CaPbCdO2ICl (Cm)

This crystal was modelled from CaPbCdO2Cl2 (Cm) by replacing 50% of the Cl by I in an ordered pattern.

Structure relaxed by r2SCAN in our DFT code. Also run on that structure: the hybrid HSE06 (our DFT code). Relaxed separately: PBEsol (our DFT code).

Computing times, on virtual CPUs of a shared AMD EPYC server
Method | k-points | One run
r2SCAN (our DFT code) | 7×7×7 | 2.8 min on 1 CPU
PBEsol (our DFT code) | 7×7×7 | 96 s on 1 CPU
r2SCAN+rVV10 (our DFT code) | 7×7×7 | 97 s on 1 CPU
MS-B86bl (VASP) | 7×7×7 | not given
DD-RSH-CAM (VASP) | 4×4×4 | not given
HSE06 (our DFT code) | 4×4×4 | 76 s on 2 CPUs
One run is the wall time to compute the 7-atom cell from scratch, at fixed geometry with those k-points, plus any analysis of its bands, orbitals and charges, which differs between methods. One run of DD-RSH-CAM (VASP) leaves out the run for its permittivity. Semilocal runs correct the energies, forces and stresses of HSE06 (our DFT code) for a coarse k-mesh, and a single run's time leaves them out.

Spin-orbit coupling is left out of the properties listed below, though the crystal holds I and Pb. The formation energy's elemental references include the I2 molecule. The HSE06 k-mesh is coarse, which can put its gap about 0.05 eV off.

Property | r2SCAN | HSE06 | PBEsol
Band gap (eV) | 3.36 | 3.94 | 2.91
Formation energy (eV/atom) | −1.786 | n/a | −1.620
Volume per atom (Å³) | 23.33 | n/a | 22.53
Mean static permittivity | 12.3 | n/a | 13.3
Bulk modulus (GPa) | n/a | n/a | 36
Harmonic-mean electron mass (m_e) | n/a | n/a | 0.766

In r2SCAN the gap is indirect; the valence edge is mainly O p and I p. MS-B86bl in the program VASP disagrees on the harmonic-mean electron mass, giving 1.039 m_e.

At 0 K, r2SCAN finds no imaginary vibration at the zone centre.

{"space_group": "Cm (No. 8)", "abc_angstrom": [12.612, 3.981, 7.639], "angles": [90, 121.61, 90], "sites": [["O", "2a", 0.987, 0, 0.2884], ["O", "2a", 0.6206, 0, 0.1791], ["I", "2a", 0.378, 0, 0.6168], ["Cl", "2a", 0.2254, 0, 0.9426], ["Ca", "2a", 0.0284, 0, 0.0311], ["Cd", "2a", 0.8026, 0, 0.2249], ["Pb", "2a", 0.6, 0, 0.4558]]}